Crystal record: PdAuAg (I4mm)

The starting structure is a calculated one from the Alexandria database (agm001835291).

Our DFT code relaxed the cell in r2SCAN, with our DFT code's soft PAW datasets, plane waves to 500 eV, Gaussian smearing of 0.1 eV. A copy was also relaxed with PBEsol (our DFT code).

Computing times, on virtual CPUs of a shared AMD EPYC server
Method | k-points | One run
r2SCAN (our DFT code) | 13×13×13 | 62 s on 1 CPU
PBEsol (our DFT code) | 13×13×13 | 32 s on 1 CPU
LAK (VASP) | 13×13×13 | not given
HSE06 (our DFT code) | 11×11×11 | 47 s on 6 CPUs
One run is the wall time to compute the 3-atom cell from scratch, at fixed geometry with those k-points, plus any analysis of its bands, orbitals and charges, which differs between methods.

The plasma energy is the unscreened one, from the bands' slopes on the Fermi surface, which was sampled on a fine grid of its own, and not on the k-mesh. It is not the plasmon's energy, which is shifted by transitions between bands. Among metals that have been measured, Drude fits to optical data mostly come within 10% of such values for simple and noble metals. They are up to about 40% lower for transition metals and their compounds, and lower still for strongly correlated ones. The mean over directions is a root mean square. Spin-orbit coupling can matter with Au: in tests on metals with 5d elements, it lowered the plasma energy by 5% typically and 17% at most. The resistivity is only the part that phonons cause in a perfect, ordered crystal, by the Boltzmann equation with harmonic phonons and no thermal expansion. In tests, half of 74 compounds measured 1.1 to 2 times r2SCAN's value, or 1.2 to 2.1 times PBEsol's, in part from their defects. A quarter measured more, carbides often several times as much, and a few about a third less than was computed. Spin-orbit coupling is left out, and can matter with Au: in tests with Ta, W, Re, Ir and Pt, leaving it out put the resistivity 4 to 36% low. The mean over directions is the inverse of the mean conductivity, and is near a polycrystal's value.

Tetragonal, I4mm (No. 107), with a = 2.859 Å, c = 12.087 Å
Pd 2a (0, 0, 0.0003)
Ag 2a (0, 0, 0.6635)
Au 2a (0, 0, 0.3365)

Property | r2SCAN | PBEsol
Formation energy (eV/atom) | −0.101 | −0.078
Volume per atom (Å³) | 16.47 | 15.96
Resistivity from phonons at 300 K (mean over directions), in μΩ cm | 2.47 | 2.29
Drude plasma energy (mean over directions), in eV | 7.09 | 7.03

It has no band gap in r2SCAN. It has none in HSE06 either. LAK in the program VASP disagrees on the volume per atom, giving 18.20 Å³.

At 0 K, r2SCAN finds no imaginary vibration in a supercell of 375 atoms.